Relaxed structures: HfSnSe4

Biaxial strain was applied to HfSnSe4 in the (100) plane. Positive strain is tensile. Indices refer to the conventional cell of the ordered crystal (C2/m). On the hexagonal axes of the simpler crystal in which Sn and Hf aren't told apart, (100) is of the type {0001}. The atoms and the rest of the lattice relaxed, so that the only stress is the imposed one.

HfSnSe4 (C2/m), +1.2% biaxial strain in the (100) plane, relaxed in PBE+D3(BJ) (GPAW):
{"group": "C2/m", "cell": {"a": 13.894, "b": 3.816, "c": 13.314, "beta": 119.7}, "sites": [["Hf", "4i", 0.2404, 0, 0.875], ["Se", "4i", 0.1162, 0.5, 0.7278], ["Se", "4i", 0.1194, 0, 0.4772], ["Se", "4i", 0.1223, 0.5, 0.2188], ["Se", "4i", 0.1225, 0, 0.9815], ["Sn", "4i", 0.2475, 0, 0.3727]]}

HfSnSe4 (C2/m), +2.4% biaxial strain in the (100) plane, relaxed in PBE+D3(BJ) (GPAW):
{"group": "C2/m", "cell": {"a": 13.847, "b": 3.861, "c": 13.472, "beta": 120.31}, "sites": [["Hf", "4i", 0.2399, 0, 0.8752], ["Se", "4i", 0.1166, 0.5, 0.7283], ["Se", "4i", 0.1192, 0, 0.4769], ["Se", "4i", 0.1227, 0, 0.9814], ["Se", "4i", 0.1231, 0.5, 0.2188], ["Sn", "4i", 0.2478, 0, 0.3729]]}

HfSnSe4 (C2/m), +3.6% biaxial strain in the (100) plane, relaxed in PBE+D3(BJ) (GPAW):
{"group": "C2/m", "cell": {"a": 13.793, "b": 3.906, "c": 13.512, "beta": 120.12}, "sites": [["Hf", "4i", 0.136, 0.5, 0.8754], ["Se", "4i", 0.0949, 0.5, 0.2188], ["Se", "4i", 0.1121, 0, 0.7289], ["Se", "4i", 0.1418, 0, 0.0189], ["Se", "4i", 0.1424, 0.5, 0.5235], ["Sn", "4i", 0.1251, 0, 0.3731]]}

HfSnSe4 (C2/m), +3.6% biaxial strain in the (100) plane, other dimensions held, relaxed in PBE+D3(BJ) (GPAW):
{"group": "C2/m", "cell": {"a": 14.058, "b": 3.906, "c": 13.63, "beta": 120.0}, "sites": [["Hf", "4i", 0.239, 0, 0.8751], ["Se", "4i", 0.1197, 0.5, 0.7306], ["Se", "4i", 0.1222, 0, 0.4785], ["Se", "4i", 0.1264, 0, 0.9839], ["Se", "4i", 0.1271, 0.5, 0.2211], ["Sn", "4i", 0.2481, 0, 0.3731]]}
